Magnetic moments of RbMn3As5O19 (Cm)

The starting structure is that of CsTi3P5O19 (Cm), with Ti replaced by Mn, P replaced by As, and Cs replaced by Rb.

VASP relaxed the atoms and the lattice in PBE+U, with PBE PAW potentials (O, Mn_pv, As, Rb_sv), a 520 eV cutoff, Gaussian smearing of 0.05 eV, U = 3.9 eV on Mn d and 3×3×4 k-points along the computed cell's own vectors. r2SCAN was run once at that geometry, with no U, from the same starting spins. The spins are collinear and spin–orbit coupling is left out, so no moment has an orbital part. An atom's moment is the part within a sphere round it, so the atoms' moments needn't add up to the cell's. In a test, such moments on V to Ni lay typically 0.2 to 0.4 μB from measured ordered moments. In a test, a search of spin orders like the one below ended with antiparallel spins for three in four known antiferromagnets, and with parallel ones for seven in eight ferromagnets.

Computing times, on virtual CPUs of a shared Intel Xeon server
Method | k-points | Work | Runs | Total CPU time
PBE+U (VASP) | 3×3×4 | 1 cell of 28 atoms, relaxed | 5 | 3.8 h
r2SCAN (VASP) | 3×3×4 | 1 cell of 28 atoms, fixed geometry | 1 | 86 min
A total includes any relaxation, mostly from another method's geometry, and further runs for band edges, spin states, other properties or references, whose cells and meshes can differ.

A machine-learned potential finds that the relaxed structure, once disturbed, distorts and gains about 8 meV per atom or more. The PBE+U formation energy is against the pure elements, each relaxed by the same method but with no U on Mn. It includes the fitted corrections of Wang et al. (2021) that the Materials Project uses: −0.687 eV for each O and −1.668 eV for each Mn. In a test on known compounds, such values lay typically 0.05 eV per atom from measured enthalpies, and over 0.18 in one case of ten. It doesn't show whether the crystal is stable against other compounds.

The crystal is monoclinic, Cm (No. 8), with a = 9.230 Å, b = 14.518 Å, c = 6.368 Å, β = 100.6°. These and the sites are of the conventional cell, and the computed one has 28 atoms.

Element | Site | Position | Spin moment in PBE+U (μB) | Spin moment in r2SCAN (μB)
O | 4b | 0.0699, 0.3962, 0.2381 | −0.04 | 0.00
O | 4b | 0.3565, 0.1587, 0.4944 | −0.06 | −0.03
O | 4b | 0.3491, 0.1032, 0.8937 | −0.05 | −0.01
O | 4b | 0.3796, 0.2621, 0.1465 | −0.02 | 0.00
O | 4b | 0.1461, 0.1358, 0.1786 | −0.02 | 0.01
O | 2a | 0.7856, 0, 0.1006 | −0.03 | 0.01
O | 4b | 0.1243, 0.4115, 0.7143 | 0.00 | 0.02
O | 2a | 0.7985, 0, 0.5052 | −0.05 | −0.02
O | 2a | 0.3369, 0, 0.2736 | −0.19 | −0.02
O | 4b | 0.0544, 0.2497, 0.8243 | 0.00 | 0.00
O | 4b | 0.4207, 0.4070, 0.8361 | −0.04 | −0.01
Mn | 4b | 0.3629, 0.1221, 0.1973 | 3.24 | 2.94
Mn | 2a | 0.7721, 0, 0.8023 | 3.05 | 2.83
As | 4b | 0.4931, 0.3230, 0.0158 | 0.01 | 0.01
As | 2a | 0.6655, 0, 0.2781 | 0.02 | 0.02
As | 4b | 0.4685, 0.1450, 0.7358 | 0.01 | 0.01
Rb | 2a | 0.1118, 0, 0.5437 | 0.00 | 0.00

Net spin moment of the 28-atom cell: PBE+U gives 9.00 μB, r2SCAN gives 9.00 μB
Formation energy: PBE+U gives −1.691 eV/atom
Volume: PBE+U gives 14.98 Å³ per atom

In PBE+U the state given has parallel spins, and a gap at the computed k-points. Its spins started with sizes of 5 μB on Mn. The crystal was first relaxed from a start with parallel spins, and two other patterns of signs were then tried at that geometry. The first state is the one given. The nearest other had antiparallel spins that don't cancel, with a net moment of 3.00 μB for this cell, and lay 1 meV per atom of Mn above it. So small a difference leaves the true order open. The relaxation kept the symmetry of the atoms and their starting spins. Any distortions of under 0.02 Å were then averaged out.